Relaxed structures: HfTiN2

In HfTiN2, every Ti atom was replaced by V, Nb or Mo. Each began in the structure of HfTiN2, and the atoms and the lattice relaxed within its symmetry.

HfTiN2 (Pmmn), relaxed in HSE06:
{"group": "Pmmn", "origin": 2, "cell": {"a": 3.106, "b": 4.38, "c": 6.201}, "sites": [["Hf", "2a", 0.25, 0.25, 0.8637], ["N", "2b", 0.25, 0.75, 0.3826], ["N", "2b", 0.25, 0.75, 0.8716], ["Ti", "2a", 0.25, 0.25, 0.3857]]}

HfVN2 (Pmmn), not the ground state, unstable to distortion according to a learned potential, relaxed in HSE06 (doubtful):
{"group": "Pmmn", "origin": 2, "cell": {"a": 3.098, "b": 4.311, "c": 6.18}, "sites": [["Hf", "2a", 0.25, 0.25, 0.8554], ["N", "2b", 0.25, 0.75, 0.3805], ["N", "2b", 0.25, 0.75, 0.8776], ["V", "2a", 0.25, 0.25, 0.4067]]}

HfNbN2 (Pmmn), unstable to distortion according to a learned potential, relaxed in r2SCAN:
{"group": "Pmmn", "origin": 2, "cell": {"a": 3.158, "b": 4.472, "c": 6.369}, "sites": [["Hf", "2a", 0.25, 0.25, 0.868], ["N", "2b", 0.25, 0.75, 0.3629], ["N", "2b", 0.25, 0.75, 0.8784], ["Nb", "2a", 0.25, 0.25, 0.3931]]}

HfNbN2 (Pmmn), unstable to distortion according to a learned potential, relaxed in PBEsol:
{"group": "Pmmn", "origin": 2, "cell": {"a": 3.133, "b": 4.451, "c": 6.297}, "sites": [["Hf", "2a", 0.25, 0.25, 0.87], ["N", "2b", 0.25, 0.75, 0.371], ["N", "2b", 0.25, 0.75, 0.8766], ["Nb", "2a", 0.25, 0.25, 0.383]]}

HfNbN2 (Pmmn), unstable to distortion according to a learned potential, relaxed in HSE06:
{"group": "Pmmn", "origin": 2, "cell": {"a": 3.153, "b": 4.449, "c": 6.356}, "sites": [["Hf", "2a", 0.25, 0.25, 0.8663], ["N", "2b", 0.25, 0.75, 0.3623], ["N", "2b", 0.25, 0.75, 0.8781], ["Nb", "2a", 0.25, 0.25, 0.3972]]}

HfMoN2 (Pmmn), unstable to distortion according to a learned potential, relaxed in r2SCAN:
{"group": "Pmmn", "origin": 2, "cell": {"a": 3.117, "b": 4.381, "c": 6.347}, "sites": [["Hf", "2a", 0.25, 0.25, 0.8511], ["Mo", "2a", 0.25, 0.25, 0.3508], ["N", "2b", 0.25, 0.75, 0.3954], ["N", "2b", 0.25, 0.75, 0.8948]]}

HfMoN2 (Pmmn), unstable to distortion according to a learned potential, relaxed in PBEsol:
{"group": "Pmmn", "origin": 2, "cell": {"a": 3.098, "b": 4.356, "c": 6.29}, "sites": [["Hf", "2a", 0.25, 0.25, 0.8522], ["Mo", "2a", 0.25, 0.25, 0.3513], ["N", "2b", 0.25, 0.75, 0.3977], ["N", "2b", 0.25, 0.75, 0.8927]]}

HfMoN2 (Pmmn), unstable to distortion according to a learned potential, relaxed in HSE06:
{"group": "Pmmn", "origin": 2, "cell": {"a": 3.097, "b": 4.355, "c": 6.339}, "sites": [["Hf", "2a", 0.25, 0.25, 0.8506], ["Mo", "2a", 0.25, 0.25, 0.3509], ["N", "2b", 0.25, 0.75, 0.3967], ["N", "2b", 0.25, 0.75, 0.8949]]}

HfVN2 (Pmmn), held on the lattice of HfTiN2, relaxed in r2SCAN:
{"group": "Pmmn", "origin": 2, "cell": {"a": 3.116, "b": 4.401, "c": 6.212}, "sites": [["Hf", "2a", 0.25, 0.25, 0.8576], ["N", "2b", 0.25, 0.75, 0.3822], ["N", "2b", 0.25, 0.75, 0.8762], ["V", "2a", 0.25, 0.25, 0.4023]]}

HfVN2 (Pmmn), held on the lattice of HfTiN2, relaxed in PBEsol:
{"group": "Pmmn", "origin": 2, "cell": {"a": 3.092, "b": 4.379, "c": 6.168}, "sites": [["Hf", "2a", 0.25, 0.25, 0.8585], ["N", "2b", 0.25, 0.75, 0.3884], ["N", "2b", 0.25, 0.75, 0.8714], ["V", "2a", 0.25, 0.25, 0.3916]]}

HfVN2 (Pmmn), held on the lattice of HfTiN2, relaxed in HSE06:
{"group": "Pmmn", "origin": 2, "cell": {"a": 3.106, "b": 4.38, "c": 6.201}, "sites": [["Hf", "2a", 0.25, 0.25, 0.856], ["N", "2b", 0.25, 0.75, 0.3806], ["N", "2b", 0.25, 0.75, 0.8776], ["V", "2a", 0.25, 0.25, 0.4064]]}
